Relaxed structures: Sc5AlN6

One point defect at a time was put into Sc5AlN6: Al vacancy; Sc vacancy (site 3 of 3). The perfect cell has 48 atoms. Its lattice was held, and the atoms relaxed.

A neutral Al vacancy in Sc5AlN6 (Pmmm), 48-atom cell, spin-polarized, relaxed in r2SCAN:
{"group": "Fmmm", "cell": {"a": 8.927, "b": 12.505, "c": 18.745}, "sites": [["Al", "4a", 0, 0, 0], ["Al", "8h", 0, 0.2469, 0.5], ["N", "8e", 0.25, 0.25, 0], ["N", "8g", 0.2194, 0, 0], ["N", "16j", 0.25, 0.25, 0.1667], ["N", "16m", 0, 0.1236, 0.25], ["N", "16m", 0, 0.1267, 0.0791], ["N", "16m", 0, 0.1362, 0.4176], ["N", "16n", 0.2488, 0, 0.335], ["Sc", "8i", 0, 0, 0.1636], ["Sc", "8i", 0, 0, 0.3402], ["Sc", "16k", 0.25, 0.1248, 0.25], ["Sc", "16m", 0, 0.2477, 0.1645], ["Sc", "32p", 0.2471, 0.1237, 0.4206]]}

A neutral Al vacancy in Sc5AlN6 (Pmmm), 48-atom cell, spin-polarized, relaxed in PBEsol:
{"group": "Fmmm", "cell": {"a": 8.874, "b": 12.44, "c": 18.644}, "sites": [["Al", "4a", 0, 0, 0], ["Al", "8h", 0, 0.2472, 0.5], ["N", "8e", 0.25, 0.25, 0], ["N", "8g", 0.2211, 0, 0], ["N", "16j", 0.25, 0.25, 0.1667], ["N", "16m", 0, 0.1237, 0.25], ["N", "16m", 0, 0.1266, 0.0795], ["N", "16m", 0, 0.1355, 0.4172], ["N", "16n", 0.2489, 0, 0.3349], ["Sc", "8i", 0, 0, 0.1637], ["Sc", "8i", 0, 0, 0.3398], ["Sc", "16k", 0.25, 0.1248, 0.25], ["Sc", "16m", 0, 0.2477, 0.1647], ["Sc", "32p", 0.2469, 0.1237, 0.4203]]}

A neutral Sc vacancy (site 3 of 3) in Sc5AlN6 (Pmmm), 48-atom cell, spin-polarized, relaxed in r2SCAN:
{"group": "Fmm2", "cell": {"a": 8.927, "b": 12.505, "c": 18.745}, "sites": [["Al", "16e", 0.2403, 0.1225, 0.2487], ["N", "8b", 0.25, 0.25, 0.1733], ["N", "8b", 0.25, 0.25, 0.3277], ["N", "8b", 0.25, 0.25, 0.4992], ["N", "8c", 0, 0.1239, 0.5844], ["N", "8c", 0, 0.124, 0.9149], ["N", "8c", 0, 0.1244, 0.4156], ["N", "8c", 0, 0.1245, 0.75], ["N", "8c", 0, 0.1313, 0.2527], ["N", "8c", 0, 0.1325, 0.0795], ["N", "8d", 0.2418, 0, 0.6751], ["N", "8d", 0.2476, 0, 0.3264], ["N", "8d", 0.2487, 0, 0.0008], ["Sc", "4a", 0, 0, 0.0033], ["Sc", "4a", 0, 0, 0.3247], ["Sc", "4a", 0, 0, 0.5006], ["Sc", "4a", 0, 0, 0.6695], ["Sc", "4a", 0, 0, 0.8301], ["Sc", "8c", 0, 0.2471, 0.1691], ["Sc", "8c", 0, 0.2475, 0.831], ["Sc", "8c", 0, 0.2481, 0.5002], ["Sc", "16e", 0.244, 0.1234, 0.0877], ["Sc", "16e", 0.2493, 0.1249, 0.4144]]}

A neutral Sc vacancy (site 3 of 3) in Sc5AlN6 (Pmmm), 48-atom cell, spin-polarized, relaxed in PBEsol:
{"group": "Fmm2", "cell": {"a": 8.874, "b": 12.44, "c": 18.644}, "sites": [["Al", "16e", 0.2413, 0.1226, 0.2486], ["N", "8b", 0.25, 0.25, 0.1728], ["N", "8b", 0.25, 0.25, 0.3282], ["N", "8b", 0.25, 0.25, 0.4991], ["N", "8c", 0, 0.1239, 0.9149], ["N", "8c", 0, 0.1241, 0.5843], ["N", "8c", 0, 0.1242, 0.4156], ["N", "8c", 0, 0.1246, 0.75], ["N", "8c", 0, 0.1315, 0.2528], ["N", "8c", 0, 0.1325, 0.0795], ["N", "8d", 0.2418, 0, 0.6743], ["N", "8d", 0.2479, 0, 0.3269], ["N", "8d", 0.2488, 0, 0.0008], ["Sc", "4a", 0, 0, 0.0032], ["Sc", "4a", 0, 0, 0.3248], ["Sc", "4a", 0, 0, 0.5004], ["Sc", "4a", 0, 0, 0.6693], ["Sc", "4a", 0, 0, 0.8305], ["Sc", "8c", 0, 0.2469, 0.169], ["Sc", "8c", 0, 0.2478, 0.8312], ["Sc", "8c", 0, 0.2481, 0.5002], ["Sc", "16e", 0.2444, 0.1232, 0.0878], ["Sc", "16e", 0.2493, 0.1249, 0.4145]]}
